Trigonal Sn3Pb2Si3 from first principles

Sn3Pb2Si3 was built from Sn3Ge2Si3 (P3m1; itself made from Si by substitution) by replacing Ge by Pb.

Structure relaxed by r2SCAN in the program VASP. Relaxed separately: the machine-learned potential MACE-MPA-0.

Computing times, on virtual CPUs of a shared Intel Xeon server
Method | k-points | One run
r2SCAN (VASP) | 10×10×3 | not given
r2SCAN (GPAW) | 10×10×3 | 10 min on 8 CPUs
SCAN (VASP) | 10×10×3 | not given
mBEEF (VASP) | 10×10×3 | not given
HSE06 (VASP) | 10×10×4 | not given
MACE-MPA-0 | n/a | under 1 s on 1 CPU
One run is the wall time to compute the 8-atom cell from scratch, at fixed geometry with those k-points, plus any analysis of its bands, orbitals and charges, which differs between methods. HSE06 (VASP) takes its exact exchange from every second k-point along each axis.

data_Sn3Pb2Si3
_symmetry_space_group_name_H-M 'P3m1'
_symmetry_Int_Tables_number 156
_cell_length_a 4.397
_cell_length_b 4.397
_cell_length_c 14.547
_cell_angle_alpha 90
_cell_angle_beta 90
_cell_angle_gamma 120
loop_
_atom_site_label
_atom_site_fract_x
_atom_site_fract_y
_atom_site_fract_z
Si1 0 0 0.2188
Si2 0.3333 0.6667 0.4666
Si3 0.3333 0.6667 0.7851
Pb1 0.3333 0.6667 0.2804
Pb2 0 0 0.7234
Sn1 0 0 0.0401
Sn2 0 0 0.5217
Sn3 0.3333 0.6667 0.9639

At 0 K, MACE-MPA-0 finds no imaginary vibration in a supercell of 32 atoms. In r2SCAN it is unstable against its elements.

Formation energy (eV/atom): r2SCAN gives 0.273, MACE-MPA-0 gives 0.264
Volume per atom (Å³): r2SCAN gives 30.45, MACE-MPA-0 gives 30.72
Bulk modulus (GPa): MACE-MPA-0 gives 48

It has no band gap in r2SCAN. It has none in HSE06 either.